Crystal record: ZrFeNi2Pd2 (Imm2)

ZrFeNi2Pd2 was built from ZrFeNi4 (F-43m) by replacing 50% of the Ni by Pd in an ordered pattern.

How was it computed?
VASP relaxed the cell in r2SCAN, with PBE PAW potentials (Fe, Ni, Zr_sv, Pd), a 450 eV cutoff, Gaussian smearing of 0.1 eV. That geometry also served for LAK (VASP). A copy was also relaxed with PBEsol (VASP) and the machine-learned potential PET-OMat-S.

Computing times, on virtual CPUs of a shared Intel Xeon server
Method | k-points | One run
r2SCAN (VASP) | 10×10×10 | not given
r2SCAN (GPAW) | 10×10×10 | 18 min on 8 CPUs
PBEsol (VASP) | 10×10×10 | not given
LAK (VASP) | 10×10×10 | not given
r2SCAN-L (VASP) | 10×10×10 | not given
PET-OMat-S | n/a | under 1 s on 1 CPU
PBEsol+DMFT (w2dynamics) | 10×10×10 | not given
One run is the wall time to compute the 6-atom cell from scratch, at fixed geometry with those k-points, plus any analysis of its bands, orbitals and charges, which differs between methods. DMFT's k-points and times are for primitive cells, which can have fewer atoms, and one run covers its bands and all the iterations of its loop.

A machine-learned potential finds that this structure, once disturbed, distorts and gains at least 10 meV per atom. The density of states is a broadened average over interpolated bands, and can be 20% or more from the value at the Fermi level itself. The spins were started parallel, and another order may lie lower.

Where are the atoms?
data_ZrFeNi2Pd2
_symmetry_space_group_name_H-M 'Imm2'
_symmetry_Int_Tables_number 44
_cell_length_a 4.83
_cell_length_b 5.209
_cell_length_c 6.909
_cell_angle_alpha 90
_cell_angle_beta 90
_cell_angle_gamma 90
loop_
_atom_site_label
_atom_site_fract_x
_atom_site_fract_y
_atom_site_fract_z
Fe1 0 0.5 0.2261
Ni1 0.2512 0 0.3827
Pd1 0 0.2496 0.6285
Zr1 0 0 0.0013

What does the calculation predict?
Property | r2SCAN | PBEsol | PET-OMat-S | LAK
Formation energy (eV/atom) | −0.251 | −0.229 | −0.240 | n/a
Spin moment per atom (μB) | 0.61 | 0.60 | n/a | 0.64
Volume per atom (Å³) | 14.49 | 14.11 | 14.69 | n/a
Density of states within 0.4 eV of E_F (states/eV per atom) | 0.80 | 1.05 | n/a | 0.71

It has no band gap in r2SCAN, and the states at the Fermi level are mainly Ni d and Fe d. Dynamical mean-field theory (PBEsol+DMFT in w2dynamics; U = 6.6 eV and J = 0.82 eV on Fe d; U = 8.5 eV and J = 0.93 eV on Ni d; U = 5.1 eV and J = 0.7 eV on Pd d) describes the paramagnet at 600 K. Such results depend on U and J. The paramagnet is a bad metal, in which d electrons of Fe scatter too strongly to form quasiparticles, so it has no mass enhancement. It has unscreened d moments of up to 2.8 μB.

What is known of its stability?
At 0 K, PET-OMat-S finds it unstable, with imaginary vibration at the zone centre (down to 56i cm⁻¹).